Computed properties of MnCuTe2 (P-3m1)

MnCuTe2 was built from MnFeTe2 (P-3m1; itself made from MnTe by substitution) by replacing Fe by Cu.

Method
GPAW relaxed the cell in PBE, with GPAW's PBE PAW data sets, plane waves to 650 eV, Gaussian smearing of 0.1 eV. That geometry also served for r2SCAN (VASP). A copy was also relaxed with the machine-learned potential PET-OMat-S and PBEsol (VASP).

Computing times, on virtual CPUs of a shared server
Method | k-points | One run
PBE (GPAW) | 11×11×7 | 1.8 min on 4 CPUs
PBEsol (VASP) | 11×11×7 | not given
r2SCAN (VASP) | 11×11×7 | not given
PET-OMat-S | n/a | under 1 s on 1 CPU
One run is the wall time to compute the 4-atom cell from scratch, at fixed geometry with those k-points, plus any analysis of its bands, orbitals and charges, which differs between methods.

The density of states is a broadened average over interpolated bands, and can be 20% or more from the value at the Fermi level itself. The formation energy's elemental references include antiferromagnetic fcc Mn. The Fermi velocity is from interpolated bands, which at times puts it 10 to 20% too low. The spins were started parallel, and another order may lie lower.

Structure
The crystal is trigonal (P-3m1). Its primitive cell in POSCAR format:
MnCuTe2
1.0
4.1424 0 0
-2.0712 3.5874 0
0 0 5.9128
Mn Cu Te
1 1 2
Direct
0 0 0.5
0 0 0
0.3333 0.6667 0.2464
0.6667 0.3333 0.7536

Properties
Property | PBE | PET-OMat-S | r2SCAN | PBEsol
Formation energy (eV/atom) | −0.062 | −0.091 | n/a | −0.037
Spin moment per atom (μB) | 1.00 | n/a | 1.01 | 0.94
Volume per atom (Å³) | 21.97 | 21.86 | n/a | 20.61
Bulk modulus (GPa) | n/a | 57 | n/a | n/a
Density of states at E_F (states/eV per atom) | 0.48 | n/a | 0.33 | 0.65
Highest phonon at Γ (cm⁻¹) | n/a | 156 | n/a | n/a
Mean Fermi velocity (10⁵ m/s) | 4.8 | n/a | 6.3 | 4.0

It has no band gap in PBE, and the states at the Fermi level are mainly Mn d and Te p. Local-orbital RPBE in the program SIESTA disagrees on the volume per atom, giving 23.79 Å³.

Stability
At 0 K, local-orbital RPBE in the program SIESTA finds no imaginary vibration at the zone centre.